Orthorhombic GdAgZrO4 from first principles

The starting structure is that of NaYTiO4 (Pbcm), with Y replaced by Gd, Ti replaced by Zr, and Na replaced by Ag.

Method
VASP relaxed the atoms and the lattice in PBE+U, with PBE PAW potentials (O, Zr_sv, Ag, Gd), a 520 eV cutoff, Gaussian smearing of 0.05 eV, U = 6 eV on Gd f and 2×4×4 k-points along the computed cell's own vectors. The spins are collinear and spin–orbit coupling is left out, so no moment has an orbital part. An atom's moment is the part within a sphere round it, so the atoms' moments needn't add up to the cell's. In a test, a search of spin orders like the one below ended with antiparallel spins for three in four known antiferromagnets, and with parallel ones for seven in eight ferromagnets.

Computing times, on virtual CPUs of a shared server
Method | k-points | Work | Runs | Total CPU time
PBE+U (VASP) | 2×4×4 | 1 cell of 28 atoms, relaxed | 4 | 13 h
A total includes any relaxation, mostly from another method's geometry, and further runs for band edges, spin states, other properties or references, whose cells and meshes can differ.

A machine-learned potential finds that the relaxed structure, once disturbed, distorts and gains about 10 meV per atom or more. The atoms moved far, or the cell changed much in shape, as it relaxed. So its bonds may not be those of the starting structure. The PBE+U formation energy is against the pure elements, each relaxed by the same method. It includes the fitted corrections of Wang et al. (2021) that the Materials Project uses: −0.687 eV for each O. In a test on known compounds, such values lay typically 0.05 eV per atom from measured enthalpies, and over 0.18 in one case of ten. It doesn't show whether the crystal is stable against other compounds.

Structure
The crystal is orthorhombic, Pbcm (No. 57), with a = 13.388 Å, b = 5.760 Å, c = 5.642 Å. These and the sites are of the conventional cell, and the computed one has 28 atoms.

Element | Site | Position | Spin moment in PBE+U (μB)
O | 4d | 0.3854, 0.0710, 1/4 | 0.00
O | 4d | 0.0595, 0.9189, 1/4 | −0.03
O | 4c | 0.2205, 3/4, 0 | −0.01
O | 4c | 0.1855, 1/4, 0 | −0.01
Zr | 4d | 0.2412, 0.0095, 1/4 | 0.00
Ag | 4d | 0.4971, 0.3291, 1/4 | 0.00
Gd | 4d | 0.0979, 0.5302, 1/4 | 6.84

Results
Net spin moment of the 28-atom cell: PBE+U gives 28.00 μB
Formation energy: PBE+U gives −3.089 eV/atom
Volume: PBE+U gives 15.54 Å³ per atom

In PBE+U the state given has parallel spins, and a gap at the computed k-points. Its spins started with sizes of 7 μB on Gd. The crystal was first relaxed from a start with parallel spins, and two other patterns of signs were then tried at that geometry. The first state is the one given. The nearest other had antiparallel spins that cancel, and lay within 1 meV per atom of Gd of it, above or below. So small a difference leaves the true order open. The relaxation kept the symmetry of the atoms and their starting spins. Any distortions of under 0.02 Å were then averaged out.